Relaxed structures: YSc2Pd3

Superlattices of YSc2Pd3 and SmSc2Pd3 were built with (001) interfaces. Each has n planes of Y and then n of Sm, and n was varied. Each stands free: its atoms and lattice relaxed, so the two kinds of layer share one in-plane lattice. The two pure crystals are given unstrained, in the same structure.

YSc2Pd3 (P4/mmm), relaxed in PBEsol (VASP):
{"group": "P4/mmm", "cell": {"a": 3.308, "c": 10.137}, "sites": [["Pd", "1d", 0.5, 0.5, 0.5], ["Pd", "2h", 0.5, 0.5, 0.1891], ["Sc", "2g", 0, 0, 0.3397], ["Y", "1a", 0, 0, 0]]}

YSc2Pd3 (P4/mmm), relaxed in rMS-RPBEl (VASP):
{"group": "P4/mmm", "cell": {"a": 3.359, "c": 10.243}, "sites": [["Pd", "1d", 0.5, 0.5, 0.5], ["Pd", "2h", 0.5, 0.5, 0.1884], ["Sc", "2g", 0, 0, 0.3395], ["Y", "1a", 0, 0, 0]]}

YSc2Pd3 (P4/mmm), relaxed in r2SCAN-L (VASP):
{"group": "P4/mmm", "cell": {"a": 3.348, "c": 10.25}, "sites": [["Pd", "1d", 0.5, 0.5, 0.5], ["Pd", "2h", 0.5, 0.5, 0.1887], ["Sc", "2g", 0, 0, 0.3397], ["Y", "1a", 0, 0, 0]]}
